Relaxed structures: Zn6S4SeTe

One point defect at a time was put into Zn6S4SeTe: Te-on-S antisite (site 4 of 4); Zn vacancy (site 4 of 6); Se interstitial. The perfect cell has 36 atoms. Its lattice was held, and the atoms relaxed.

Zn6S4SeTe (P3m1), relaxed in PBEsol (VASP):
{"group": "P3m1", "cell": {"a": 3.901, "c": 19.234}, "sites": [["S", "1a", 0, 0, 0.0436], ["S", "1a", 0, 0, 0.3605], ["S", "1b", "1/3", "2/3", 0.2021], ["S", "1b", "1/3", "2/3", 0.885], ["Se", "1a", 0, 0, 0.7208], ["Te", "1b", "1/3", "2/3", 0.5399], ["Zn", "1a", 0, 0, 0.1648], ["Zn", "1a", 0, 0, 0.4801], ["Zn", "1a", 0, 0, 0.8481], ["Zn", "1b", "1/3", "2/3", 0.0063], ["Zn", "1b", "1/3", "2/3", 0.3233], ["Zn", "1b", "1/3", "2/3", 0.6755]]}

A neutral Te-on-S antisite (site 4 of 4) in Zn6S4SeTe (P3m1), 36-atom cell, relaxed in PBEsol (VASP):
{"group": "P31m", "cell": {"a": 6.757, "c": 19.234}, "sites": [["S", "1a", 0, 0, 0.3601], ["S", "2b", "1/3", "2/3", 0.0445], ["S", "2b", "1/3", "2/3", 0.3632], ["S", "3c", 0, 0.661, 0.8811], ["S", "3c", 0, 0.6616, 0.2056], ["Se", "1a", 0, 0, 0.7218], ["Se", "2b", "1/3", "2/3", 0.7172], ["Te", "1a", 0, 0, 0.0432], ["Te", "3c", 0, 0.6692, 0.54], ["Zn", "1a", 0, 0, 0.1763], ["Zn", "1a", 0, 0, 0.479], ["Zn", "1a", 0, 0, 0.8495], ["Zn", "2b", "1/3", "2/3", 0.1663], ["Zn", "2b", "1/3", "2/3", 0.4822], ["Zn", "2b", "1/3", "2/3", 0.8432], ["Zn", "3c", 0, 0.6374, 0.0014], ["Zn", "3c", 0, 0.663, 0.3262], ["Zn", "3c", 0, 0.6701, 0.6745]]}

A neutral Zn vacancy (site 4 of 6) in Zn6S4SeTe (P3m1), 36-atom cell, spin-polarized, relaxed in PBEsol (VASP):
{"group": "P31m", "cell": {"a": 6.757, "c": 19.234}, "sites": [["S", "1a", 0, 0, 0.0436], ["S", "1a", 0, 0, 0.3684], ["S", "2b", "1/3", "2/3", 0.044], ["S", "2b", "1/3", "2/3", 0.361], ["S", "3c", 0, 0.6655, 0.8845], ["S", "3c", 0, 0.6666, 0.2031], ["Se", "1a", 0, 0, 0.7218], ["Se", "2b", "1/3", "2/3", 0.7181], ["Te", "3c", 0, 0.7105, 0.5368], ["Zn", "1a", 0, 0, 0.1661], ["Zn", "1a", 0, 0, 0.8497], ["Zn", "2b", "1/3", "2/3", 0.1662], ["Zn", "2b", "1/3", "2/3", 0.4795], ["Zn", "2b", "1/3", "2/3", 0.8471], ["Zn", "3c", 0, 0.6661, 0.0069], ["Zn", "3c", 0, 0.6692, 0.673], ["Zn", "3c", 0, 0.6817, 0.3252]]}

A neutral Se interstitial in Zn6S4SeTe (P3m1), 36-atom cell, relaxed in PBEsol (VASP):
37
Lattice="5.8515 -3.3784 0 0 -6.7567 0 0 0 -19.234" pbc="T T T"
S 0.153 -2.161 -17.157
S 2.123 -5.573 -17.15
S 4.111 -8.904 -17.049
Zn 2.109 -3.301 -16.65
Zn 0.22 -6.71 -16.419
Zn 4.074 -6.615 -16.406
Se 2.144 -3.355 -14.244
Se 0.435 -6.735 -13.997
Se 4.225 -6.477 -13.989
Zn 4.343 -8.819 -13.67
Zn 2.262 -5.463 -12.997
Zn 0.41 -2.167 -12.953
Te 3.071 -2.661 -11.611
Te 1.648 -5.738 -10.363
Te 5.554 -5.79 -10.335
Se 3.694 -2.319 -9.175
Zn 5.717 -3.614 -9.058
Zn 3.576 -6.682 -9.019
Zn 1.583 -3.551 -8.986
S 3.746 -6.744 -6.716
S 1.725 -3.481 -6.685
S 5.759 -3.47 -6.743
Zn 3.751 -2.313 -6.178
Zn 1.796 -5.697 -6.013
Zn 5.696 -5.677 -6.02
S 3.862 -2.263 -3.851
S 1.913 -5.64 -3.724
S 5.814 -5.636 -3.729
Zn 3.868 -6.792 -3.137
Zn 1.937 -3.372 -3.122
Zn 5.794 -3.372 -3.131
S 0.05 -6.718 -0.833
S 3.965 -6.744 -0.837
S 2.036 -3.337 -0.812
Zn 2.019 -5.612 -0.215
Zn 0.056 -2.216 -0.22
Zn 3.99 -8.965 -0.127
